Crystal record: CsRbPtH2 (R3m)

The starting structure is a calculated one from the Open Quantum Materials Database.

How was it computed?
VASP relaxed the cell in HSE06, with PBE PAW potentials (H, Rb_sv, Cs_sv, Pt), a 520 eV cutoff, Gaussian smearing of 0.02 eV, 25% exact exchange screened at 0.2 1/Å, and energies, forces and stresses corrected to twice the k-points along each axis by r2SCAN's change. A copy was also relaxed with r2SCAN (VASP) and the machine-learned potential SevenNet-l3i5.

Computing times, on virtual CPUs of a shared Intel Xeon server
Method | k-points | One run
HSE06 (VASP) | 5×5×5 | not given
r2SCAN (VASP) | 6×6×6 | not given
MS2 (GPAW) | 6×6×6 | 4.4 min on 2 CPUs
TM (VASP) | 6×6×6 | not given
HSE06+BSE (VASP) | 6×6×6 | not given
SevenNet-l3i5 | n/a | under 1 s on 1 CPU
One run is the wall time to compute the 5-atom cell from scratch, at fixed geometry with those k-points, plus any analysis of its bands, orbitals and charges, which differs between methods. Semilocal runs correct the energies, forces and stresses of HSE06 (VASP) for a coarse k-mesh, and a single run's time leaves them out. The time of a method with +BSE in its name includes its semilocal bands and screening, but not the run whose gap it borrows.

Spin-orbit coupling is left out of the properties listed below, though the crystal holds Pt.

Where are the atoms?
The crystal is trigonal (R3m). Its primitive cell in JSON:
{"lattice_angstrom": [[-2.7095, 4.6931, 0.0], [2.7095, 4.6931, 0.0], [-2.7095, -1.5644, -6.0821]], "species": ["H", "H", "Rb", "Cs", "Pt"], "fractional": [[0.3481, 0.3038, 0.9558], [0.1658, 0.6685, 0.5027], [0.5089, 0.9823, 0.4734], [0.0004, 0.9991, 0.9987], [0.2564, 0.4873, 0.2309]]}

What does the calculation predict?
Property | Method and value
Band gap (eV) | HSE06 gives 3.18, r2SCAN gives 2.54
Formation energy (eV/atom) | HSE06 gives −0.377, r2SCAN gives −0.383, SevenNet-l3i5 gives −0.317
Volume per atom (Å³) | HSE06 gives 30.94, r2SCAN gives 30.44, SevenNet-l3i5 gives 31.81
Bulk modulus (GPa) | SevenNet-l3i5 gives 13

LDA in the program GPAW disagrees on the volume per atom, giving 27.21 Å³. The hybrid RS-DDH in the program VASP has no result, as it needs a permittivity, and no sound one was reached. Excitons were added by the Bethe-Salpeter equation (HSE06+BSE, in VASP), on r2SCAN bands moved rigidly to the gap of HSE06. In tests, such excitons' binding energies lay 10 to 90% above those of published calculations. The ions are held still. In a polar crystal their screening weakens the real binding, at times severalfold if it is well under 1 eV. HSE06's gap is often 1 to 3 eV too narrow in a wide-gap crystal, and about 1 eV in a thin film, which puts the excitons too low by as much, and an index up to 15% too high. In HSE06+BSE, the lowest direct exciton's binding energy is 1.45 eV and the lowest bright exciton's energy is 1.88 eV. The binding energy counts from the smallest direct gap, and that exciton is dark or weak.

What is known of its stability?
At 0 K, PBEsol in the program Quantum ESPRESSO finds no imaginary vibration at the zone centre.